Trigonal MoRe3S4Te4 from first principles

The starting structure is that of ReSTe (F-43m), with 1/4 of the Re replaced by Mo in one ordered arrangement.

Method
Structure relaxed by PBE in the program VASP. Relaxed separately: the machine-learned potential SevenNet-l3i5.

Computing times, on virtual CPUs of a shared server
Method | k-points | One run
PBE (VASP) | 6×6×6 | not given
r2SCAN (GPAW) | 6×6×6 | 5.8 min on 8 CPUs
SevenNet-l3i5 | n/a | under 1 s on 1 CPU
One run is the wall time to compute the 12-atom cell from scratch, at fixed geometry with those k-points, plus any analysis of its bands, orbitals and charges, which differs between methods.

The density of states is a broadened average over interpolated bands, and can be 20% or more from the value at the Fermi level itself. The formation energy's elemental references include the S8 molecule.

Structure
The crystal is trigonal (R3m). Its primitive cell in extended XYZ format, in Å:
12
Lattice="0 -4.1402 -5.9682 -3.5855 2.0701 -5.9682 3.5855 2.0701 -5.9682" pbc="T T T"
S -1.726 0.996 -5.217
S 0 0 -2.289
S 1.726 0.996 -5.217
S 0 -1.993 -5.217
Mo 0 0 -16.192
Te 0 2.111 -8.16
Te -1.828 -1.055 -8.16
Te 0 0 -11.261
Te 1.828 -1.055 -8.16
Re 2.191 -1.265 -12.519
Re -2.191 -1.265 -12.519
Re 0 2.53 -12.519

Stability
At 0 K, SevenNet-l3i5 finds no imaginary vibration at the zone centre.

Properties
Property | Method and value
Formation energy (eV/atom) | PBE gives −0.434, SevenNet-l3i5 gives −0.471
Volume per atom (Å³) | PBE gives 22.15, SevenNet-l3i5 gives 22.39
Bulk modulus (GPa) | SevenNet-l3i5 gives 48
Density of states within 0.4 eV of E_F (states/eV per atom) | PBE gives 0.26

It has no band gap in PBE, and the states at the Fermi level are mainly Te p and Re d.